Crystal record: Ba2TaSnO6 (R-3m)

Ba2TaSnO6 was built from BaZrO3 (Pm-3m) by replacing Zr by Sn, then making a 2 + 2 superlattice of Sn and Ta (111) planes.

The geometry is from PBEsol (Quantum ESPRESSO, 60 Ry cutoff) under symmetry constraints. Values from the machine-learned potential MACE-MPA-0 follow a separate relaxation.

Computing times, on virtual CPUs of a shared server
Method | k-points | One run
PBEsol (Quantum ESPRESSO) | 4×4×4 | 8.8 min on 8 CPUs
r2SCAN (VASP) | 4×4×4 | not given
MACE-MPA-0 | n/a | 1 s on 1 CPU
One run is the wall time to compute the 20-atom cell from scratch, at fixed geometry with those k-points, plus any analysis of its bands, orbitals and charges, which differs between methods.

A machine-learned potential finds that this structure, once disturbed, distorts and gains at least 18 meV per atom.

Method | Formation energy (eV/atom) | Volume per atom (Å³) | Bulk modulus (GPa)
PBEsol | −2.642 | 14.88 | n/a
MACE-MPA-0 | −2.705 | 15.39 | 82

It has no band gap in PBEsol.

At 0 K, MACE-MPA-0 finds it unstable, with imaginary vibration at the zone centre (down to 200i cm⁻¹).

The crystal is trigonal (R-3m). Its primitive cell in fractional coordinates:
a, b, c = 5.914, 5.914, 10.402 Å; α, β, γ = 90°, 73.48°, 120°
O 0.4774 0.9763 0.0215
O 0.5226 0.5237 0.4785
O 0 0.25 0.25
O 0 0.75 0.75
O 0.4774 0.5011 0.0215
O 0.5226 0.9989 0.4785
O 0 0.75 0.25
O 0 0.25 0.75
O 0.0022 0.5011 0.0215
O 0.9978 0.9989 0.4785
O 0.5 0.75 0.25
O 0.5 0.25 0.75
Ta 0.2477 0.6239 0.1284
Ta 0.7523 0.8761 0.3716
Sn 0.2499 0.125 0.6251
Sn 0.7501 0.375 0.8749
Ba 0.0041 0.0021 0.9938
Ba 0.9959 0.4979 0.5062
Ba 0.5 0.25 0.25
Ba 0.5 0.75 0.75